Relaxed structures: TiPdNi2Ge2

In TiPdNi2Ge2, one Ge atom in 8 (next to 4 Ni, 4 Pd and 1 Ti) was replaced by Zn, Ga or As. All runs used one cell of 24 atoms, in which the atoms and the lattice relaxed.

Zn substituting for Ge (next to 4 Ni, 4 Pd and 1 Ti) in TiPdNi2Ge2 (P4mm), 1 in 8, spin-polarized, relaxed in r2SCAN:
{"group": "I4mm", "cell": {"a": 7.314, "c": 12.432}, "sites": [["Ge", "2a", 0, 0, 0.125], ["Ge", "4b", 0, 0.5, 0.1266], ["Ge", "8c", 0.2499, 0.2499, 0.3738], ["Ni", "8d", 0, 0.2483, 0.252], ["Ni", "8d", 0, 0.2535, 0.7543], ["Pd", "8c", 0.2439, 0.2439, 0.5746], ["Ti", "2a", 0, 0, 0.4144], ["Ti", "2a", 0, 0, 0.9198], ["Ti", "4b", 0, 0.5, 0.42], ["Zn", "2a", 0, 0, 0.6286]]}

Zn substituting for Ge (next to 4 Ni, 4 Pd and 1 Ti) in TiPdNi2Ge2 (P4mm), 1 in 8, spin-polarized, relaxed in PBEsol:
{"group": "I4mm", "cell": {"a": 7.24, "c": 12.429}, "sites": [["Ge", "2a", 0, 0, 0.124], ["Ge", "4b", 0, 0.5, 0.1251], ["Ge", "8c", 0.2496, 0.2496, 0.8755], ["Ni", "8d", 0, 0.2477, 0.252], ["Ni", "8d", 0, 0.2542, 0.7536], ["Pd", "8c", 0.2446, 0.2446, 0.5754], ["Ti", "2a", 0, 0, 0.4141], ["Ti", "2a", 0, 0, 0.921], ["Ti", "4b", 0, 0.5, 0.4186], ["Zn", "2a", 0, 0, 0.6278]]}

Ga substituting for Ge (next to 4 Ni, 4 Pd and 1 Ti) in TiPdNi2Ge2 (P4mm), 1 in 8, spin-polarized, relaxed in r2SCAN:
{"group": "I4mm", "cell": {"a": 7.315, "c": 12.453}, "sites": [["Ga", "2a", 0, 0, 0.13], ["Ge", "2a", 0, 0, 0.6248], ["Ge", "4b", 0, 0.5, 0.1266], ["Ge", "8c", 0.2499, 0.2499, 0.8737], ["Ni", "8d", 0, 0.2488, 0.7517], ["Ni", "8d", 0, 0.2532, 0.2539], ["Pd", "8c", 0.2431, 0.2431, 0.0744], ["Ti", "2a", 0, 0, 0.4204], ["Ti", "2a", 0, 0, 0.9158], ["Ti", "4b", 0, 0.5, 0.4205]]}

Ga substituting for Ge (next to 4 Ni, 4 Pd and 1 Ti) in TiPdNi2Ge2 (P4mm), 1 in 8, spin-polarized, relaxed in PBEsol:
{"group": "I4mm", "cell": {"a": 7.245, "c": 12.442}, "sites": [["Ga", "2a", 0, 0, 0.6294], ["Ge", "2a", 0, 0, 0.1242], ["Ge", "4b", 0, 0.5, 0.1252], ["Ge", "8c", 0.2497, 0.2497, 0.8753], ["Ni", "8d", 0, 0.2483, 0.2516], ["Ni", "8d", 0, 0.2542, 0.7534], ["Pd", "8c", 0.2437, 0.2437, 0.5751], ["Ti", "2a", 0, 0, 0.4141], ["Ti", "2a", 0, 0, 0.921], ["Ti", "4b", 0, 0.5, 0.4197]]}

As substituting for Ge (next to 4 Ni, 4 Pd and 1 Ti) in TiPdNi2Ge2 (P4mm), 1 in 8, spin-polarized, relaxed in r2SCAN:
{"group": "I4mm", "cell": {"a": 7.341, "c": 12.397}, "sites": [["As", "2a", 0, 0, 0.6263], ["Ge", "2a", 0, 0, 0.1312], ["Ge", "4b", 0, 0.5, 0.1258], ["Ge", "8c", 0.2498, 0.2498, 0.3735], ["Ni", "8d", 0, 0.2482, 0.7513], ["Ni", "8d", 0, 0.2518, 0.2531], ["Pd", "8c", 0.2409, 0.2409, 0.0737], ["Ti", "2a", 0, 0, 0.4251], ["Ti", "2a", 0, 0, 0.9214], ["Ti", "4b", 0, 0.5, 0.4189]]}

As substituting for Ge (next to 4 Ni, 4 Pd and 1 Ti) in TiPdNi2Ge2 (P4mm), 1 in 8, spin-polarized, relaxed in PBEsol:
{"group": "I4mm", "cell": {"a": 7.283, "c": 12.328}, "sites": [["As", "2a", 0, 0, 0.6259], ["Ge", "2a", 0, 0, 0.1292], ["Ge", "4b", 0, 0.5, 0.1257], ["Ge", "8c", 0.2499, 0.2499, 0.8746], ["Ni", "8d", 0, 0.2477, 0.7503], ["Ni", "8d", 0, 0.2519, 0.253], ["Pd", "8c", 0.2432, 0.2432, 0.0748], ["Ti", "2a", 0, 0, 0.4248], ["Ti", "2a", 0, 0, 0.9205], ["Ti", "4b", 0, 0.5, 0.4188]]}
